Hexagonal TaAg3Al2 from first principles

This crystal was built from TiCu3Al2 (P63/mmc) by replacing Ti by Ta, then replacing Cu by Ag.

Method
r2SCAN: meta-GGA DFT (our DFT code), gave the structure
HSE06: hybrid DFT (our DFT code), relaxed for itself
PBEsol: plane-wave DFT (our DFT code), relaxed for itself

Computing times, on virtual CPUs of a shared AMD EPYC server
Method | k-points | One run
r2SCAN (our DFT code) | 9×9×3 | 61 s on 1 CPU
r2SCAN (VASP) | 9×9×3 | not given
PBEsol (our DFT code) | 9×9×3 | 28 s on 1 CPU
r2SCAN+rVV10+SOC (our DFT code) | 9×9×3 | 78 s on 2 CPUs
HSE06 (our DFT code) | 9×9×3 | 1.8 min on 8 CPUs
One run is the wall time to compute the 12-atom cell from scratch, at fixed geometry with those k-points, plus any analysis of its bands, orbitals and charges, which differs between methods.

HSE06 tends to make a metal's bands too wide and its moments too large, so a GGA is often nearer to measurement. The density of states is a broadened average over interpolated bands, and can be 20% or more from the value at the Fermi level itself.

Structure
The crystal is hexagonal (P63/mmc). Its primitive cell in POSCAR format:
TaAg3Al2
1.0
4.4162 0 0
-2.2081 3.8246 0
0 0 11.9576
Al Ta Ag
4 2 6
Direct
0.3333 0.6667 0.633
0.6667 0.3333 0.367
0.6667 0.3333 0.133
0.3333 0.6667 0.867
0 0 0.25
0 0 0.75
0 0 0
0 0 0.5
0.3333 0.6667 0.1236
0.6667 0.3333 0.8764
0.6667 0.3333 0.6236
0.3333 0.6667 0.3764

Properties
Property | Method and value
Formation energy (eV/atom) | r2SCAN gives 0.108, HSE06 gives 0.093, PBEsol gives 0.053
Volume per atom (Å³) | r2SCAN gives 16.83, HSE06 gives 17.01, PBEsol gives 16.44
Bulk modulus (GPa) | PBEsol gives 129
Density of states within 0.4 eV of E_F (states/eV per atom) | r2SCAN gives 0.42, HSE06 gives 0.33, PBEsol gives 0.45
Shear modulus (GPa) | PBEsol gives 42
Debye temperature from elasticity (K) | PBEsol gives 278

It has no band gap in r2SCAN. It has none in HSE06 either. The force field EAM disagrees on the shear modulus, giving 22 GPa.

Stability
At 0 K, PBEsol finds no imaginary vibration at the zone centre. In r2SCAN it is unstable against its elements.